Computed properties of Bi7AsS12 (Pm)

This crystal was modelled from Sb2S3 (Pnma) by replacing Sb by As, then replacing 87.5% of the As by Bi in an ordered pattern.

r2SCAN+D3(BJ): meta-GGA DFT (our DFT code), gave the structure
HSE06+D3(BJ): hybrid DFT (VASP), at the r2SCAN+D3(BJ) geometry

Computing times, on virtual CPUs of a shared AMD EPYC server
Method | k-points | One run
r2SCAN+D3(BJ) (our DFT code) | 2×6×2 | 94 s on 1 CPU
DSH (VASP) | 1×3×1 | not given
HSE06+D3(BJ) (VASP) | 1×3×1 | not given
One run is the wall time to compute the 20-atom cell from scratch, at fixed geometry with those k-points, plus any analysis of its bands, orbitals and charges, which differs between methods. One run of DSH (VASP) leaves out the run for its permittivity.

Spin-orbit coupling is left out of the properties listed below, though the crystal holds Bi. The formation energy's elemental references include the S8 molecule.

The crystal is monoclinic (Pm). Its primitive cell in extended XYZ format, in Å:
20
Lattice="11.3174 0 0.0839 0 3.9317 0 0.0811 0 11.1115" pbc="T T T"
S 0.66 0.983 6.958
S 10.817 2.949 4.237
S 5.143 2.949 1.521
S 6.319 0.983 9.754
S 2.274 0.983 3.541
S 8.987 2.949 7.868
S 3.302 2.949 9.055
S 8.137 0.983 2.198
S 4.277 0.983 6.212
S 7.142 2.949 5
S 1.414 2.949 0.714
S 10.084 0.983 10.527
Bi 0.04 0.983 1.817
Bi 11.361 2.949 9.138
Bi 5.495 2.949 7.473
Bi 5.885 0.983 3.705
Bi 3.963 0.983 10.835
Bi 7.508 2.949 0.376
Bi 9.569 0.983 6.099
As 1.608 2.949 4.925

Property | Method and value
Band gap (eV) | r2SCAN+D3(BJ) gives 1.37, HSE06+D3(BJ) gives 1.81
Formation energy (eV/atom) | r2SCAN+D3(BJ) gives −0.470
Volume per atom (Å³) | r2SCAN+D3(BJ) gives 24.72
Harmonic-mean electron mass (m_e) | r2SCAN+D3(BJ) gives 0.661

In r2SCAN+D3(BJ) the gap is indirect; the valence edge is mainly S p; the conduction edge is mainly As p and Bi p. The machine-learned potential PET-OMAD-S+D3(BJ) disagrees on the volume per atom, giving 22.56 Å³.

At 0 K, r2SCAN+D3(BJ) finds it unstable, with imaginary vibration at the zone centre (down to 77i cm⁻¹).